Relaxed structures from a DFT study of 3C-SiC (F-43m) with In on 0.926% of the Si sites (4.5×10²⁰ cm⁻³); periodic array of neutral dopants, at the undoped r2SCAN lattice

They can include metastable forms, forms that only their symmetry keeps from distorting, and reference structures, such as a clean host or a free molecule. Many lattices were held, and may come from another functional.

A doped cell (108 C, 1 In and 107 Si atoms, net moment 0.2 μB), relaxed in r2SCAN on the undoped crystal's lattice:
216
Lattice="13.07 0 0 0 13.07 0 0 0 13.07" pbc="T T T"
In 0 0 0
Si 4.356 0 0
Si 8.714 0 0
Si 2.206 2.206 0.014
Si 6.535 2.18 0
Si 0 4.356 0
Si 4.37 4.37 0
Si 8.7 4.37 0
Si 2.18 6.535 0
Si 6.535 6.535 0
Si 10.89 6.535 0
Si 0 8.714 0
Si 4.37 8.7 0
Si 8.7 8.7 0
Si 6.535 10.89 0
Si 10.864 10.864 0.014
C 5.447 1.09 1.09
C 9.801 1.09 1.09
C 3.297 3.297 1.094
C 7.622 3.27 1.091
C 11.98 3.269 1.09
C 1.09 5.447 1.09
C 9.8 5.448 1.091
C 5.453 5.453 1.091
C 3.27 7.622 1.091
C 7.617 7.617 1.091
C 11.98 7.623 1.09
C 1.09 9.801 1.09
C 5.448 9.8 1.091
C 9.773 9.773 1.094
C 3.269 11.98 1.09
C 7.623 11.98 1.09
C 1.229 1.229 1.229
C 11.841 11.841 1.229
Si 2.206 0.014 2.206
Si 6.535 0 2.18
Si 0.014 2.206 2.206
Si 4.364 2.183 2.183
Si 8.712 2.179 2.179
Si 2.183 4.364 2.183
Si 6.536 4.359 2.18
Si 10.891 4.358 2.179
Si 0 6.535 2.18
Si 4.359 6.536 2.18
Si 8.711 6.534 2.18
Si 2.179 8.712 2.179
Si 6.534 8.711 2.18
Si 10.887 8.706 2.183
Si 4.358 10.891 2.179
Si 8.706 10.887 2.183
Si 13.056 10.864 2.206
Si 10.864 13.056 2.206
C 3.297 1.094 3.297
C 7.622 1.091 3.27
C 11.98 1.09 3.269
C 1.094 3.297 3.297
C 5.451 3.273 3.273
C 9.801 3.269 3.269
C 7.624 5.446 3.27
C 11.979 5.448 3.27
C 3.273 5.451 3.273
C 1.091 7.622 3.27
C 5.446 7.624 3.27
C 9.798 7.619 3.273
C 3.269 9.801 3.269
C 7.619 9.798 3.273
C 11.976 9.773 3.297
C 1.09 11.98 3.269
C 5.448 11.979 3.27
C 9.773 11.976 3.297
Si 0 0 4.356
Si 4.37 0 4.37
Si 8.7 0 4.37
Si 2.183 2.183 4.364
Si 6.536 2.18 4.359
Si 10.891 2.179 4.358
Si 0 4.37 4.37
Si 4.358 4.358 4.358
Si 8.713 4.357 4.357
Si 2.18 6.536 4.359
Si 6.535 6.535 4.357
Si 10.89 6.534 4.359
Si 0 8.7 4.37
Si 4.357 8.713 4.357
Si 8.712 8.712 4.358
Si 2.179 10.891 4.358
Si 6.534 10.89 4.359
Si 10.887 10.887 4.364
C 1.09 1.09 5.447
C 9.8 1.091 5.448
C 7.624 3.27 5.446
C 11.979 3.27 5.448
C 5.447 5.447 5.447
C 9.8 5.446 5.446
C 3.27 7.624 5.446
C 7.623 7.623 5.447
C 1.091 9.8 5.448
C 5.446 9.8 5.446
C 3.27 11.979 5.448
C 11.98 11.98 5.447
C 5.453 1.091 5.453
C 3.273 3.273 5.451
C 1.091 5.453 5.453
C 11.979 7.617 5.453
C 9.798 9.798 5.451
C 7.617 11.979 5.453
Si 2.18 0 6.535
Si 6.535 0 6.535
Si 10.89 0 6.535
Si 0 2.18 6.535
Si 4.359 2.18 6.536
Si 8.711 2.18 6.534
Si 2.18 4.359 6.536
Si 6.535 4.357 6.535
Si 10.89 4.359 6.534
Si 0 6.535 6.535
Si 4.357 6.535 6.535
Si 8.713 6.535 6.535
Si 2.18 8.711 6.534
Si 6.535 8.713 6.535
Si 10.89 8.711 6.536
Si 0 10.89 6.535
Si 4.359 10.89 6.534
Si 8.711 10.89 6.536
C 3.27 1.091 7.622
C 7.617 1.091 7.617
C 11.98 1.09 7.623
C 1.091 3.27 7.622
C 5.446 3.27 7.624
C 9.798 3.273 7.619
C 3.27 5.446 7.624
C 7.623 5.447 7.623
C 11.979 5.453 7.617
C 1.091 7.617 7.617
C 5.447 7.623 7.623
C 9.8 7.624 7.624
C 3.273 9.798 7.619
C 7.624 9.8 7.624
C 11.979 9.8 7.622
C 1.09 11.98 7.623
C 5.453 11.979 7.617
C 9.8 11.979 7.622
Si 0 0 8.714
Si 4.37 0 8.7
Si 8.7 0 8.7
Si 2.179 2.179 8.712
Si 6.534 2.18 8.711
Si 10.887 2.183 8.706
Si 0 4.37 8.7
Si 4.357 4.357 8.713
Si 8.712 4.358 8.712
Si 2.18 6.534 8.711
Si 6.535 6.535 8.713
Si 10.89 6.536 8.711
Si 0 8.7 8.7
Si 4.358 8.712 8.712
Si 8.713 8.713 8.713
Si 2.183 10.887 8.706
Si 6.536 10.89 8.711
Si 10.891 10.891 8.712
C 1.09 1.09 9.801
C 5.448 1.091 9.8
C 9.773 1.094 9.773
C 3.269 3.269 9.801
C 7.619 3.273 9.798
C 11.976 3.297 9.773
C 1.091 5.448 9.8
C 5.446 5.446 9.8
C 9.798 5.451 9.798
C 3.273 7.619 9.798
C 7.624 7.624 9.8
C 11.979 7.622 9.8
C 1.094 9.773 9.773
C 5.451 9.798 9.798
C 9.801 9.801 9.801
C 3.297 11.976 9.773
C 7.622 11.979 9.8
C 11.98 11.98 9.801
Si 6.535 0 10.89
Si 10.864 0.014 10.864
Si 4.358 2.179 10.891
Si 8.706 2.183 10.887
Si 13.056 2.206 10.864
Si 2.179 4.358 10.891
Si 6.534 4.359 10.89
Si 10.887 4.364 10.887
Si 0 6.535 10.89
Si 4.359 6.534 10.89
Si 8.711 6.536 10.89
Si 2.183 8.706 10.887
Si 6.536 8.711 10.89
Si 10.891 8.712 10.891
Si 0.014 10.864 10.864
Si 4.364 10.887 10.887
Si 8.712 10.891 10.891
Si 2.206 13.056 10.864
C 11.841 1.229 11.841
C 1.229 11.841 11.841
C 3.269 1.09 11.98
C 7.623 1.09 11.98
C 1.09 3.269 11.98
C 5.448 3.27 11.979
C 9.773 3.297 11.976
C 3.27 5.448 11.979
C 11.98 5.447 11.98
C 7.617 5.453 11.979
C 1.09 7.623 11.98
C 5.453 7.617 11.979
C 9.8 7.622 11.979
C 3.297 9.773 11.976
C 7.622 9.8 11.979
C 11.98 9.801 11.98
C 5.447 11.98 11.98
C 9.801 11.98 11.98
Si 10.864 2.206 13.056
Si 2.206 10.864 13.056
